Relaxed structures: CaPd5

In CaPd5, a fraction x of the Pd atoms was replaced by Zn. Every composition used one cell of 6 atoms with 5 of these sites, and the atoms and the lattice relaxed.

CaPd5 (P6/mmm), relaxed in PBE (VASP):
{"group": "P6/mmm", "cell": {"a": 5.344, "c": 4.463}, "sites": [["Ca", "1a", 0, 0, 0], ["Pd", "2c", "1/3", "2/3", 0], ["Pd", "3g", 0, 0.5, 0.5]]}

CaZn5 (P6/mmm), relaxed in PBE (VASP):
{"group": "P6/mmm", "cell": {"a": 5.423, "c": 4.206}, "sites": [["Ca", "1a", 0, 0, 0], ["Zn", "2c", "1/3", "2/3", 0], ["Zn", "3g", 0, 0.5, 0.5]]}
